Relaxed structures: MgZnO2

A uniaxial stress strained MgZnO2 along [1-100]. Positive strain is tensile. Indices refer to the conventional cell of the ordered crystal (R-3m). On the cubic axes of the simpler crystal in which Mg and Zn aren't told apart, [1-100] is of the type <211>. The atoms and the rest of the lattice relaxed, so that the only stress is the imposed one.

MgZnO2 (R-3m), -1.6% uniaxial strain along [1-100], relaxed in LDA (SIESTA):
{"group": "C2/m", "cell": {"a": 5.067, "b": 2.987, "c": 5.114, "beta": 109.17}, "sites": [["Mg", "2a", 0, 0, 0], ["O", "4i", 0.2475, 0.5, 0.2444], ["Zn", "2d", 0, 0.5, 0.5]]}

MgZnO2 (R-3m), -0.8% uniaxial strain along [1-100], relaxed in LDA (SIESTA):
{"group": "C2/m", "cell": {"a": 5.109, "b": 2.98, "c": 5.111, "beta": 109.38}, "sites": [["Mg", "2a", 0, 0, 0], ["O", "4i", 0.2478, 0.5, 0.2446], ["Zn", "2d", 0, 0.5, 0.5]]}

MgZnO2 (R-3m), +0.8% uniaxial strain along [1-100], relaxed in PBEsol (Quantum ESPRESSO):
{"group": "C2/m", "cell": {"a": 5.248, "b": 2.998, "c": 5.175, "beta": 109.99}, "sites": [["Mg", "2a", 0, 0, 0], ["O", "4i", 0.2487, 0.5, 0.2435], ["Zn", "2d", 0, 0.5, 0.5]]}

MgZnO2 (R-3m), +0.8% uniaxial strain along [1-100], relaxed in LDA (SIESTA):
{"group": "C2/m", "cell": {"a": 5.191, "b": 2.967, "c": 5.108, "beta": 109.89}, "sites": [["Mg", "2a", 0, 0, 0], ["O", "4i", 0.2487, 0.5, 0.2449], ["Zn", "2d", 0, 0.5, 0.5]]}

MgZnO2 (R-3m), +1.6% uniaxial strain along [1-100], relaxed in PBEsol (Quantum ESPRESSO):
{"group": "C2/m", "cell": {"a": 5.29, "b": 2.991, "c": 5.181, "beta": 110.4}, "sites": [["Mg", "2a", 0, 0, 0], ["O", "4i", 0.2496, 0.5, 0.2436], ["Zn", "2d", 0, 0.5, 0.5]]}

MgZnO2 (R-3m), +1.6% uniaxial strain along [1-100], relaxed in LDA (SIESTA):
{"group": "C2/m", "cell": {"a": 5.232, "b": 2.961, "c": 5.108, "beta": 110.17}, "sites": [["Mg", "2a", 0, 0, 0], ["O", "4i", 0.2492, 0.5, 0.2451], ["Zn", "2d", 0, 0.5, 0.5]]}

MgZnO2 (R-3m), +1.6% uniaxial strain along [1-100], other dimensions held, relaxed in PBEsol (Quantum ESPRESSO):
{"group": "C2/m", "cell": {"a": 5.29, "b": 3.006, "c": 5.181, "beta": 109.9}, "sites": [["Mg", "2a", 0, 0, 0], ["O", "4i", 0.2485, 0.5, 0.2437], ["Zn", "2d", 0, 0.5, 0.5]]}

MgZnO2 (R-3m), +1.6% uniaxial strain along [1-100], other dimensions held, relaxed in LDA (SIESTA):
{"group": "C2/m", "cell": {"a": 5.232, "b": 2.973, "c": 5.119, "beta": 109.92}, "sites": [["Mg", "2a", 0, 0, 0], ["O", "4i", 0.2488, 0.5, 0.2451], ["Zn", "2d", 0, 0.5, 0.5]]}
